Computed properties of Hf2TaNbC4 (C2/m)

The starting structure is that of HfTaC2 (R-3m), with half of the Ta replaced by Nb in one ordered arrangement.

VASP relaxed the cell in PBE, with PBE PAW potentials (C, Nb_sv, Hf_pv, Ta_pv), a 520 eV cutoff, Gaussian smearing of 0.1 eV. A copy was also relaxed with the machine-learned potential PET-OMat-S.

Computing times, on virtual CPUs of a shared server
Method | k-points | One run
PBE (VASP) | 13×13×7 | 2.8 min on 8 CPUs
PET-OMat-S | n/a | under 1 s on 1 CPU
One run is the wall time to compute the 8-atom cell from scratch, at fixed geometry with those k-points, plus any analysis of its bands, orbitals and charges, which differs between methods.

The density of states is a broadened average over interpolated bands, and can be 20% or more from the value at the Fermi level itself. The formation energy's elemental references include diamond-cubic C.

Monoclinic, C2/m (No. 12), with a = 10.711 Å, b = 3.217 Å, c = 5.577 Å, β = 100.0°
C 4i (0.1213, 0, 0.872), 4i (0.6205, 0, 0.375)
Nb 2b (0, 1/2, 0)
Hf 4i (0.2498, 0, 0.249)
Ta 2c (0, 0, 1/2)

Formation energy (eV/atom): PBE gives −0.856, PET-OMat-S gives −0.834
Volume per atom (Å³): PBE gives 11.83, PET-OMat-S gives 11.86
Bulk modulus (GPa): PET-OMat-S gives 263
Density of states at E_F (states/eV per atom): PBE gives 0.30

It has no band gap in PBE, and the states at the Fermi level are mainly Nb d, Ta d and Hf d.

At 0 K, PET-OMat-S finds no imaginary vibration in a supercell of 64 atoms.